Relaxed structures: MnPt2Ni5

One point defect at a time was put into MnPt2Ni5: Mn vacancy; Pt-on-Mn antisite; Ni vacancy (site 1 of 4). The perfect cell has 32 atoms. Its lattice was held, and the atoms relaxed.

MnPt2Ni5 (Pmmm), spin-polarized, relaxed in PBEsol:
{"group": "Pmmm", "cell": {"a": 3.608, "b": 3.629, "c": 7.253}, "sites": [["Mn", "1d", 0.5, 0, 0.5], ["Ni", "1b", 0.5, 0, 0], ["Ni", "1e", 0, 0.5, 0], ["Ni", "1g", 0, 0.5, 0.5], ["Ni", "2t", 0.5, 0.5, 0.2473], ["Pt", "2q", 0, 0, 0.2486]]}

MnPt2Ni5 (Pmmm), spin-polarized, relaxed in r2SCAN (doubtful):
{"group": "Pmmm", "cell": {"a": 3.648, "b": 3.658, "c": 7.354}, "sites": [["Mn", "1g", 0, 0.5, 0.5], ["Ni", "1b", 0.5, 0, 0], ["Ni", "1d", 0.5, 0, 0.5], ["Ni", "1e", 0, 0.5, 0], ["Ni", "2t", 0.5, 0.5, 0.2457], ["Pt", "2q", 0, 0, 0.2439]]}

A neutral Mn vacancy in MnPt2Ni5 (Pmmm), 32-atom cell, spin-polarized, relaxed in PBEsol:
{"group": "Fmmm", "cell": {"a": 7.258, "b": 14.431, "c": 14.505}, "sites": [["Mn", "4a", 0, 0, 0], ["Mn", "8h", 0, 0.2491, 0], ["Ni", "8c", 0, 0.25, 0.25], ["Ni", "8i", 0, 0, 0.2501], ["Ni", "16j", 0.25, 0.25, 0.1252], ["Ni", "16k", 0.25, 0.1249, 0.25], ["Ni", "16n", 0.2472, 0, 0.3738], ["Ni", "16o", 0.2466, 0.1229, 0.5], ["Pt", "16m", 0, 0.1235, 0.3759], ["Pt", "16m", 0, 0.1243, 0.1251]]}

A neutral Mn vacancy in MnPt2Ni5 (Pmmm), 32-atom cell, spin-polarized, relaxed in r2SCAN (doubtful):
{"group": "Fmmm", "cell": {"a": 7.295, "b": 14.632, "c": 14.708}, "sites": [["Mn", "4a", 0, 0, 0], ["Mn", "8h", 0, 0.2488, 0], ["Ni", "8c", 0, 0.25, 0.25], ["Ni", "8i", 0, 0, 0.2501], ["Ni", "16j", 0.25, 0.25, 0.1262], ["Ni", "16k", 0.25, 0.1254, 0.25], ["Ni", "16n", 0.2475, 0, 0.3719], ["Ni", "16o", 0.2451, 0.1223, 0.5], ["Pt", "16m", 0, 0.1229, 0.3744], ["Pt", "16m", 0, 0.1245, 0.1274]]}

A neutral Pt-on-Mn antisite in MnPt2Ni5 (Pmmm), 32-atom cell, spin-polarized, relaxed in PBEsol:
{"group": "Fmmm", "cell": {"a": 7.258, "b": 14.431, "c": 14.505}, "sites": [["Mn", "4a", 0, 0, 0], ["Mn", "8h", 0, 0.2488, 0], ["Ni", "8c", 0, 0.25, 0.25], ["Ni", "8i", 0, 0, 0.2492], ["Ni", "16j", 0.25, 0.25, 0.1265], ["Ni", "16k", 0.25, 0.1254, 0.25], ["Ni", "16n", 0.2498, 0, 0.3716], ["Ni", "16o", 0.2499, 0.1276, 0], ["Pt", "4b", 0, 0, 0.5], ["Pt", "16m", 0, 0.1249, 0.1255], ["Pt", "16m", 0, 0.1278, 0.3719]]}

A neutral Pt-on-Mn antisite in MnPt2Ni5 (Pmmm), 32-atom cell, spin-polarized, relaxed in r2SCAN (doubtful):
{"group": "Fmmm", "cell": {"a": 7.295, "b": 14.632, "c": 14.708}, "sites": [["Mn", "4a", 0, 0, 0], ["Mn", "8h", 0, 0.2487, 0], ["Ni", "8c", 0, 0.25, 0.25], ["Ni", "8i", 0, 0, 0.2492], ["Ni", "16j", 0.25, 0.25, 0.1273], ["Ni", "16k", 0.25, 0.1255, 0.25], ["Ni", "16n", 0.2495, 0, 0.3708], ["Ni", "16o", 0.2489, 0.1268, 0.5], ["Pt", "4b", 0, 0, 0.5], ["Pt", "16m", 0, 0.1244, 0.1274], ["Pt", "16m", 0, 0.1271, 0.3706]]}

A neutral Ni vacancy (site 1 of 4) in MnPt2Ni5 (Pmmm), 32-atom cell, spin-polarized, relaxed in PBEsol:
{"group": "Fmmm", "cell": {"a": 7.258, "b": 14.431, "c": 14.505}, "sites": [["Mn", "16k", 0.25, 0.1243, 0.25], ["Ni", "4b", 0, 0, 0.5], ["Ni", "8c", 0, 0.25, 0.25], ["Ni", "8h", 0, 0.2489, 0], ["Ni", "8i", 0, 0, 0.2511], ["Ni", "16m", 0, 0.1245, 0.3774], ["Ni", "16m", 0, 0.1253, 0.1239], ["Ni", "16o", 0.2479, 0.1251, 0], ["Pt", "16j", 0.25, 0.25, 0.1243], ["Pt", "16n", 0.2443, 0, 0.1217]]}

A neutral Ni vacancy (site 1 of 4) in MnPt2Ni5 (Pmmm), 32-atom cell, spin-polarized, relaxed in r2SCAN (doubtful):
{"group": "Fmmm", "cell": {"a": 7.295, "b": 14.632, "c": 14.708}, "sites": [["Mn", "16k", 0.25, 0.124, 0.25], ["Ni", "4b", 0, 0, 0.5], ["Ni", "8c", 0, 0.25, 0.25], ["Ni", "8h", 0, 0.2483, 0], ["Ni", "8i", 0, 0, 0.252], ["Ni", "16m", 0, 0.1243, 0.3792], ["Ni", "16m", 0, 0.1259, 0.1232], ["Ni", "16o", 0.248, 0.1256, 0], ["Pt", "16j", 0.25, 0.25, 0.1226], ["Pt", "16n", 0.2428, 0, 0.1191]]}
